Relaxed structures from a DFT study of Ba on Mg's site in MgO (Fm-3m)

They can include metastable forms and reference structures, such as a clean host or a free molecule. Learned potentials proposed many of the starting structures, and made any amorphous part.

A periodic cell (BaMg38O39, charge +3, net moment 3 μB), relaxed in HSE06:
78
Lattice="-6.306 4.204 6.306 -6.306 -6.306 4.204 6.306 4.204 6.306" pbc="T T T"
O -2.084 -2.082 2.075
Mg -2.202 0.001 2.194
O 0.001 -0.004 2.248
Mg -4.101 -4.109 4.195
O -4.2 -2.084 4.191
Mg -2.098 -2.088 4.194
Mg -4.206 0.002 4.216
O -2.103 0.006 4.219
O -4.22 2.123 4.222
Mg -2.093 2.101 4.21
O 0.001 2.1 4.218
Mg 2.095 2.101 4.21
Mg 0.001 0.017 4.298
O -4.221 -4.229 6.279
O -6.305 -2.108 6.293
Mg -4.206 -2.108 6.285
O -2.103 -2.112 6.282
Mg -6.305 -0.1 6.318
O -4.2 -0.021 6.31
Mg -2.098 -0.018 6.307
O 0.001 -0.012 6.306
O -6.305 1.95 6.304
Mg -4.102 2.004 6.306
O -2.08 2.094 6.311
Mg 0.001 2.107 6.3
O 2.082 2.094 6.311
O -4.049 4.202 6.302
Mg -6.305 -4.116 6.398
Mg -2.202 -2.107 8.308
Mg 0.001 0.095 8.316
O -8.387 -2.113 8.397
Mg -6.305 -2.102 8.41
O -4.223 -2.114 8.397
Mg -8.399 -0.012 8.404
O -6.305 -0.02 8.405
Mg -4.21 -0.012 8.404
O -2.084 -0.024 8.426
O -4.22 2.122 8.381
Mg -2.093 2.11 8.403
O 0.001 2.118 8.402
Mg 2.095 2.11 8.403
O -2.08 4.212 8.411
Mg 0.001 4.2 8.398
O 2.083 4.212 8.411
Mg -6.305 2.004 8.492
Mg -4.101 4.205 8.5
Mg 0.001 6.215 10.41
Mg -8.303 -2.104 10.506
O -6.305 -2.104 10.506
Mg -4.307 -2.104 10.506
O -2.255 -2.104 10.506
O -8.386 0.005 10.496
Mg -6.305 -0.009 10.508
O -4.224 0.005 10.496
Mg -2.202 0.095 10.501
O 0.001 0.147 10.504
O -6.305 2.11 10.501
Mg -4.206 2.116 10.5
O -2.104 2.12 10.497
Mg 0.001 2.197 10.489
O -4.201 4.21 10.525
Mg -2.098 4.206 10.522
O 0.001 4.207 10.515
O -2.083 6.327 10.528
Mg -6.305 2.081 12.508
Mg -8.399 -0.003 12.597
O -6.305 -0.002 12.59
Mg -4.211 -0.003 12.597
O -2.083 -0.025 12.585
O -4.201 2.092 12.588
Mg -2.098 2.096 12.591
Mg -4.206 4.186 12.613
O -2.104 4.183 12.617
Mg -2.202 6.208 12.612
O -6.305 2.102 14.557
Mg -4.102 2.097 14.614
O -4.22 4.18 14.732
Ba -6.305 2.1 16.81

A periodic cell (BaMg38O39, charge +1, net moment 1 μB), relaxed in DD-RSH-CAM:
78
Lattice="-6.306 4.204 6.306 -6.306 -6.306 4.204 6.306 4.204 6.306" pbc="T T T"
O -2.1 -2.094 2.081
Mg -2.186 0.007 2.139
O 0.001 0.006 2.263
Mg -4.125 -4.138 4.2
O -4.166 -2.078 4.194
Mg -2.098 -2.087 4.186
Mg -4.191 -0.012 4.219
O -2.107 0.004 4.212
Mg 0.001 0.019 4.235
O -4.215 2.118 4.22
Mg -2.079 2.09 4.208
O 0.001 2.111 4.212
Mg 2.081 2.09 4.207
O -4.201 -4.21 6.292
Mg -6.305 -4.125 6.341
O -6.305 -2.087 6.312
Mg -4.207 -2.103 6.283
O -2.087 -2.112 6.308
Mg -6.305 -0.079 6.325
O -4.166 -0.034 6.311
Mg -2.09 -0.022 6.309
O 0.001 -0.029 6.304
O -6.305 1.84 6.3
Mg -4.124 2.03 6.308
O -2.062 2.065 6.309
Mg 0.001 2.104 6.29
O 2.065 2.065 6.309
Mg -2.013 4.205 6.311
Mg 2.015 4.205 6.312
O -8.36 -2.112 8.376
Mg -6.305 -2.101 8.401
O -4.251 -2.112 8.376
Mg -2.26 -2.108 8.371
Mg -8.389 -0.004 8.404
O -6.305 -0.025 8.43
Mg -4.22 -0.004 8.404
O -2.087 -0.022 8.423
Mg 0.001 0.146 8.368
Mg -6.305 2.026 8.439
O -4.203 2.11 8.387
Mg -2.097 2.117 8.405
O 0.001 2.139 8.373
Mg 2.099 2.117 8.405
Mg -4.118 4.211 8.445
O -2.068 4.214 8.437
Mg 0.001 4.195 8.405
O 2.07 4.215 8.438
O -10.239 -2.102 10.502
O -6.305 -2.099 10.512
O -2.371 -2.103 10.502
O -8.37 0.035 10.503
Mg -6.305 -0.006 10.5
O -4.241 0.035 10.503
Mg -2.179 0.065 10.507
O 0.001 0.254 10.498
O -6.305 2.102 10.49
Mg -4.205 2.117 10.492
O -2.138 2.126 10.5
Mg 0.001 2.171 10.499
O -4.197 4.208 10.517
Mg -2.112 4.192 10.525
O 0.001 4.167 10.496
Mg 0.001 6.151 10.477
O -2.089 6.322 10.527
Mg -6.305 2.084 12.459
Mg -8.393 0.002 12.609
O -6.305 0.005 12.616
Mg -4.218 0.002 12.608
O -2.103 -0.006 12.599
O -4.218 2.091 12.614
Mg -2.097 2.101 12.588
Mg -4.214 4.182 12.615
O -2.138 4.17 12.617
Mg -2.18 6.234 12.614
O -6.305 2.103 14.521
Mg -4.044 2.096 14.677
O -4.217 4.182 14.729
Ba -6.305 2.099 16.783

A periodic cell (BaMg38O39), relaxed in DD-RSH-CAM:
78
Lattice="-6.306 4.204 6.306 -6.306 -6.306 4.204 6.306 4.204 6.306" pbc="T T T"
O -2.098 -2.095 2.091
Mg -2.167 0.004 2.159
O 0.001 0.004 2.367
Mg -4.136 -4.145 4.193
O -4.175 -2.078 4.188
Mg -2.098 -2.087 4.201
Mg -4.205 -0.003 4.216
O -2.129 0.009 4.226
O -4.205 2.106 4.208
Mg -2.09 2.101 4.212
O 0.001 2.135 4.224
Mg 2.092 2.102 4.212
Mg 0.001 0.016 4.271
O -4.207 -4.213 6.292
O -6.305 -2.087 6.317
Mg -4.206 -2.103 6.285
O -2.129 -2.115 6.275
Mg -6.305 -0.072 6.319
O -4.175 -0.028 6.313
Mg -2.098 -0.019 6.3
O 0.001 0.014 6.285
O -6.305 1.832 6.307
Mg -4.137 2.039 6.307
O -2.072 2.069 6.309
Mg 0.001 2.1 6.296
O 2.074 2.069 6.309
Mg -6.305 -4.145 6.36
Mg -2.167 -2.11 8.342
Mg 0.001 0.056 8.344
O -8.378 -2.112 8.372
Mg -6.305 -2.098 8.403
O -4.232 -2.111 8.372
Mg -8.396 -0.014 8.405
O -6.305 -0.026 8.439
Mg -4.214 -0.014 8.405
O -2.098 -0.011 8.41
O -4.206 2.11 8.397
Mg -2.09 2.112 8.402
O 0.001 2.124 8.368
Mg 2.092 2.112 8.402
O -2.072 4.21 8.435
Mg 0.001 4.196 8.404
O 2.074 4.21 8.435
Mg -6.305 2.043 8.464
Mg -4.137 4.208 8.465
Mg 0.001 6.245 10.448
O -10.238 -2.104 10.505
Mg -8.33 -2.104 10.506
O -6.305 -2.104 10.506
Mg -4.28 -2.104 10.506
O -2.372 -2.105 10.505
O -8.378 0.029 10.498
Mg -6.305 -0.002 10.512
O -4.232 0.029 10.498
Mg -2.167 0.06 10.499
O 0 0.268 10.499
O -6.305 2.084 10.523
Mg -4.206 2.117 10.507
O -2.129 2.127 10.494
Mg 0.001 2.172 10.487
O -4.175 4.213 10.532
Mg -2.098 4.201 10.523
O 0.001 4.185 10.49
O -2.098 6.311 10.514
Mg -6.305 2.082 12.537
Mg -8.396 -0.003 12.596
O -6.305 -0.037 12.584
Mg -4.214 -0.003 12.595
O -2.098 -0.009 12.598
O -4.175 2.089 12.581
Mg -2.098 2.102 12.591
Mg -4.206 4.185 12.606
O -2.129 4.176 12.619
Mg -2.167 6.243 12.614
Ba 0.001 8.405 12.607
O -6.305 2.093 14.441
Mg -4.137 2.093 14.649
O -4.206 4.193 14.716

A periodic cell (BaMg38O39, charge +1, net moment 1 μB), relaxed in DD-RSH-CAM:
78
Lattice="-6.306 4.204 6.306 -6.306 -6.306 4.204 6.306 4.204 6.306" pbc="T T T"
O -2.093 -2.09 2.079
Mg -2.227 0.004 2.131
O 0.002 -0.001 2.243
Mg -4.124 -4.138 4.196
O -4.164 -2.077 4.19
Mg -2.092 -2.087 4.19
Mg -4.2 -0.01 4.218
O -2.096 0.004 4.198
O -4.207 2.109 4.213
Mg -2.082 2.092 4.203
O 0.001 2.1 4.196
Mg 2.085 2.092 4.202
Mg 0.001 0.013 4.285
O -4.206 -4.216 6.286
Mg -6.305 -4.089 6.331
O -6.305 -2.082 6.311
Mg -4.2 -2.098 6.281
O -2.096 -2.112 6.301
Mg -6.304 -0.082 6.316
O -4.164 -0.031 6.309
Mg -2.092 -0.021 6.309
O 0.001 -0.017 6.311
O -6.305 1.829 6.303
Mg -4.124 2.031 6.304
O -2.062 2.063 6.305
Mg 0.001 2.101 6.295
O 2.065 2.063 6.305
Mg 2.015 4.201 6.301
O -8.365 -2.117 8.371
Mg -6.305 -2.098 8.401
O -4.244 -2.117 8.371
Mg -2.227 -2.111 8.368
Mg -8.395 -0.014 8.403
O -6.305 -0.033 8.432
Mg -4.214 -0.014 8.403
O -2.093 -0.018 8.42
Mg 0.002 0.112 8.371
Mg -6.305 1.984 8.434
O -4.21 2.114 8.385
Mg -2.089 2.11 8.402
O 0.001 2.13 8.373
Mg 2.092 2.11 8.402
Mg -4.076 4.208 8.437
O -2.059 4.213 8.434
Mg 0.001 4.195 8.404
O 2.062 4.214 8.434
O -10.234 -2.105 10.505
Mg -8.319 -2.105 10.505
O -6.305 -2.105 10.505
O -2.376 -2.104 10.505
O -8.368 0.034 10.5
Mg -6.305 -0.005 10.51
O -4.241 0.034 10.501
Mg -2.179 0.066 10.502
O 0.002 0.267 10.502
O -6.305 2.114 10.494
Mg -4.211 2.117 10.496
O -2.139 2.127 10.496
Mg 0.001 2.178 10.489
O -4.207 4.208 10.504
Mg -2.104 4.194 10.524
O 0.001 4.179 10.494
Mg 0.001 6.185 10.473
O -2.097 6.312 10.519
Mg -6.305 2.084 12.52
Mg -8.388 0.005 12.602
O -6.305 -0.003 12.609
Mg -4.221 0.005 12.603
O -2.097 -0.012 12.592
O -4.207 2.093 12.607
Mg -2.103 2.106 12.587
Mg -4.211 4.183 12.615
O -2.139 4.173 12.615
Mg -2.179 6.235 12.61
O -6.304 2.098 14.562
Mg -4.076 2.093 14.674
O -4.21 4.186 14.726
Ba -6.304 2.101 16.81

A periodic cell (BaMg38O39, charge +2, net moment 2 μB), relaxed in DD-RSH-CAM:
78
Lattice="-6.306 4.204 6.306 -6.306 -6.306 4.204 6.306 4.204 6.306" pbc="T T T"
O -2.092 -2.085 2.082
Mg -2.273 -0.005 2.136
O 0.002 -0.01 2.275
Ba -6.309 -6.28 4.214
Mg -4.031 -4.164 4.194
O -4.207 -2.102 4.191
Mg -2.087 -2.08 4.192
Mg -4.208 0.013 4.22
O -2.098 0.004 4.194
O -4.201 2.116 4.21
Mg -2.093 2.095 4.206
O 0.001 2.09 4.206
Mg 2.096 2.095 4.207
Mg 0.001 0.008 4.35
O -4.232 -4.237 6.269
O -6.305 -2.095 6.271
Mg -4.201 -2.102 6.278
O -2.119 -2.109 6.281
Mg -6.305 -0.048 6.312
O -4.185 -0.016 6.303
Mg -2.111 -0.022 6.306
O 0.001 -0.006 6.305
O -6.305 1.932 6.32
Mg -4.103 2.049 6.305
O -2.058 2.06 6.31
Mg 0.001 2.104 6.303
O 2.06 2.06 6.31
O -3.935 4.206 6.308
Mg -2.007 4.189 6.295
O 0.002 4.192 6.302
Mg 2.011 4.189 6.295
O 3.938 4.206 6.308
Mg -6.305 -4.077 6.426
Mg 0.001 0.046 8.279
O -8.362 -2.118 8.364
Mg -6.305 -2.087 8.411
O -4.248 -2.118 8.364
Mg -2.201 -2.111 8.351
Mg -8.392 -0.017 8.392
O -6.305 -0.029 8.413
Mg -4.217 -0.017 8.392
O -2.092 -0.023 8.429
O -4.212 2.118 8.388
Mg -2.079 2.091 8.408
O 0.001 2.089 8.418
Mg 2.082 2.091 8.408
Mg -4.031 4.199 8.444
O -2.044 4.207 8.439
Mg 0.001 4.209 8.402
O 2.046 4.207 8.439
Mg -6.305 1.964 8.46
Mg 0.001 6.25 10.446
O -8.349 0.031 10.498
Mg -6.305 -0.005 10.517
O -4.261 0.031 10.498
Mg -2.273 0.039 10.499
O 0.001 0.18 10.504
O -6.305 2.132 10.497
Mg -4.217 2.124 10.498
O -2.097 2.101 10.497
Mg 0.001 2.262 10.487
O -4.206 4.208 10.501
Mg -2.096 4.216 10.526
O 0.001 4.225 10.511
O -2.103 6.319 10.516
Mg -8.379 0.008 12.607
O -6.305 -0.005 12.597
Mg -4.231 0.008 12.607
O -2.072 -0.033 12.575
Mg -6.305 2.077 12.557
O -4.185 2.095 12.587
Mg -2.103 2.103 12.584
Mg -4.193 4.182 12.613
O -2.118 4.189 12.609
Mg -2.201 6.254 12.611
O -6.305 2.105 14.543
Mg -4.102 2.093 14.656
O -4.212 4.18 14.736

A periodic cell (BaMg38O39, charge +4), relaxed in DD-RSH-CAM:
78
Lattice="-6.306 4.204 6.306 -6.306 -6.306 4.204 6.306 4.204 6.306" pbc="T T T"
O -2.124 -2.049 2.09
Mg -2.071 0.057 2.218
O 0.015 -0.006 2.311
Mg -4.006 -4.007 4.185
O -4.263 -2.083 4.189
Mg -2.092 -2.046 4.217
Mg -4.211 -0.001 4.19
Mg -2.083 2.139 4.216
O 0.005 2.137 4.233
Mg 2.092 2.162 4.228
O -2.138 0.029 4.251
Mg 0.005 0.038 4.277
O -4.261 2.152 4.357
O -6.323 -2.16 6.243
O -4.244 -4.185 6.271
Mg -4.215 -2.126 6.309
O -2.117 -2.118 6.272
Mg -6.319 -0.131 6.325
O -4.24 -0.09 6.307
Mg -2.03 -0.083 6.293
O 0.011 0.008 6.293
Mg -3.875 1.755 6.32
O -6.657 1.952 6.347
O -2.033 2.125 6.315
Mg 0.003 2.093 6.308
O 2.092 2.164 6.326
Ba -5.728 3.635 6.314
O -0.02 4.207 6.315
Mg -6.35 -4.24 6.41
Mg -2.068 -2.065 8.306
Mg -0.036 -0.034 8.31
O -4.256 2.161 8.278
O -8.415 -2.088 8.415
Mg -6.324 -2.113 8.412
Mg -8.398 -0.013 8.41
O -6.313 -0.012 8.397
Mg -4.228 -0.044 8.404
O -2.138 0.036 8.36
Mg -2.07 2.133 8.4
Mg 2.08 2.133 8.407
O -2.111 4.233 8.412
Mg -0.016 4.209 8.391
O 2.128 4.235 8.372
O -4.175 -2.093 8.463
O -0.005 2.082 8.458
Mg -6.371 2.032 8.594
Mg -4.135 4.285 8.614
Mg -0.06 6.253 10.31
Mg -8.294 -2.086 10.509
Mg -4.382 -2.071 10.514
O -10.357 -1.739 10.487
O -1.526 -1.597 10.503
O -0.502 -0.567 10.504
O -8.366 0.037 10.491
Mg -6.316 0.005 10.519
O -4.24 0.012 10.483
Mg -2.315 0.216 10.485
O -6.305 2.099 10.54
O -2.106 2.145 10.482
Mg -4.241 2.159 10.521
Mg -0.025 2.282 10.488
Mg -2.11 4.223 10.528
O -0.011 4.25 10.512
O -2.116 6.357 10.55
O -4.178 4.24 10.569
Mg -6.294 2.071 12.542
Mg -8.412 0.018 12.59
O -6.302 -0.032 12.563
Mg -4.207 -0.004 12.591
O -2.142 0.027 12.648
O -4.183 2.09 12.556
Mg -2.098 2.091 12.604
Mg -4.241 4.186 12.606
O -2.117 4.158 12.628
Mg -2.289 6.112 12.631
O -6.285 2.081 14.509
Mg -4.131 2.16 14.514
O -4.243 4.226 14.729

A periodic cell (BaMg38O39, charge +3, net moment 3 μB), relaxed in DD-RSH-CAM:
78
Lattice="-6.306 4.204 6.306 -6.306 -6.306 4.204 6.306 4.204 6.306" pbc="T T T"
O -2.082 -2.072 2.077
Mg -2.243 -0.004 2.23
O 0.002 -0.012 2.27
Ba -6.317 -6.282 4.218
Mg -4.052 -4.139 4.192
O -4.211 -2.095 4.183
Mg -2.086 -2.089 4.198
Mg -4.214 0.011 4.225
O -2.096 0.007 4.214
O -4.203 2.11 4.208
Mg -2.099 2.107 4.221
O 0.002 2.098 4.216
Mg 2.107 2.103 4.213
Mg 0.007 0.017 4.356
O -4.233 -4.227 6.275
O -6.302 -2.095 6.278
Mg -4.205 -2.1 6.273
O -2.116 -2.113 6.263
Mg -6.298 -0.06 6.318
O -4.187 -0.024 6.311
Mg -2.11 -0.014 6.302
O 0.005 0.004 6.304
O -6.314 1.935 6.325
Mg -4.123 2.024 6.311
O -2.08 2.075 6.313
Mg -0.01 2.106 6.304
O 2.095 2.103 6.311
Mg -2.034 4.191 6.296
O -0.023 4.193 6.303
Mg 1.934 4.192 6.296
O 4.026 4.203 6.31
Mg -6.297 -4.072 6.437
Mg -2.171 -2.116 8.257
Mg 0.007 0.058 8.273
O -8.385 -2.122 8.378
Mg -6.316 -2.089 8.412
O -4.213 -2.117 8.406
Mg -8.398 -0.03 8.405
O -6.304 -0.04 8.419
Mg -4.208 -0.024 8.4
O -2.08 -0.035 8.441
O -4.212 2.114 8.397
Mg -2.085 2.104 8.396
O 0.002 2.098 8.411
Mg 2.091 2.098 8.401
O -2.065 4.21 8.425
Mg -0.009 4.207 8.4
O 2.079 4.208 8.396
Mg -6.299 1.954 8.466
Mg -4.052 4.203 8.467
Mg 0.006 6.24 10.43
O -10.33 -2.094 10.52
O -8.37 0.018 10.494
Mg -6.315 -0.006 10.513
O -4.228 -0.01 10.497
Mg -2.245 0.134 10.496
O 0.002 0.174 10.502
O -6.302 2.128 10.496
Mg -4.222 2.13 10.499
O -2.092 2.12 10.493
Mg 0.007 2.268 10.481
O -4.209 4.216 10.509
Mg -2.095 4.212 10.516
O 0.005 4.224 10.503
O -2.091 6.326 10.527
Mg -6.298 2.071 12.543
Mg -8.384 -0.005 12.594
O -6.304 -0.012 12.583
Mg -4.223 0 12.6
O -2.057 -0.045 12.559
O -4.186 2.085 12.578
Mg -2.102 2.108 12.592
Mg -4.197 4.178 12.611
O -2.117 4.17 12.612
Mg -2.169 6.162 12.615
O -6.314 2.104 14.543
Mg -4.123 2.089 14.629
O -4.214 4.184 14.729
